Crystal record: Zr8N2O (C2/m)

The starting structure is a calculated one from the Alexandria database (agm005868669).

Method
r2SCAN: meta-GGA DFT (our DFT code), gave the structure
HSE06: hybrid DFT (our DFT code), at the r2SCAN geometry
PBEsol: plane-wave DFT (our DFT code), relaxed for itself
MACE-MPA-0: machine-learned potential, relaxed for itself

Computing times, on virtual CPUs of a shared AMD EPYC server
Method | k-points | One run
r2SCAN (our DFT code) | 6×6×7 | 90 s on 1 CPU
r2SCAN (VASP) | 6×6×7 | not given
PBEsol (our DFT code) | 6×6×7 | 75 s on 1 CPU
r2SCAN+rVV10 (our DFT code) | 6×6×7 | 64 s on 1 CPU
HSE06 (our DFT code) | 6×6×7 | 1.7 min on 8 CPUs
HSE12s (our DFT code) | 6×6×7 | 82 s on 8 CPUs
MACE-MPA-0 | n/a | under 1 s on 1 CPU
One run is the wall time to compute the 11-atom cell from scratch, at fixed geometry with those k-points, plus any analysis of its bands, orbitals and charges, which differs between methods.

HSE06 tends to make a metal's bands too wide and its moments too large, so a GGA is often nearer to measurement. The density of states is a broadened average over interpolated bands, and can be 20% or more from the value at the Fermi level itself.

Structure
The crystal is monoclinic (C2/m). Its primitive cell in extended XYZ format, in Å:
11
Lattice="5.1475 -3.8431 0.0013 5.1475 3.8431 0.0013 -0.107 0 4.8777" pbc="T T T"
N 3.891 0 3.611
N 6.297 0 1.269
O 0 0 0
Zr 1.716 0 3.583
Zr 8.472 0 1.297
Zr 3.994 0 1.205
Zr 6.194 0 3.675
Zr 6.209 -2.197 1.167
Zr 3.979 2.197 3.713
Zr 3.979 -2.197 3.713
Zr 6.209 2.197 1.167

Properties
Property | r2SCAN | HSE06 | PBEsol | MACE-MPA-0
Formation energy (eV/atom) | −1.310 | n/a | −1.277 | −1.152
Volume per atom (Å³) | 17.54 | n/a | 17.01 | 17.61
Bulk modulus (GPa) | n/a | n/a | n/a | 137
Density of states within 0.4 eV of E_F (states/eV per atom) | 0.56 | 0.43 | 0.63 | n/a
Highest phonon at Γ (cm⁻¹) | n/a | n/a | 557 | 467

It has no band gap in r2SCAN, and the states at the Fermi level are mainly Zr d. It has none in HSE06 or HSE12s either.

Stability
At 0 K, MACE-MPA-0 finds no imaginary vibration in a supercell of 22 atoms.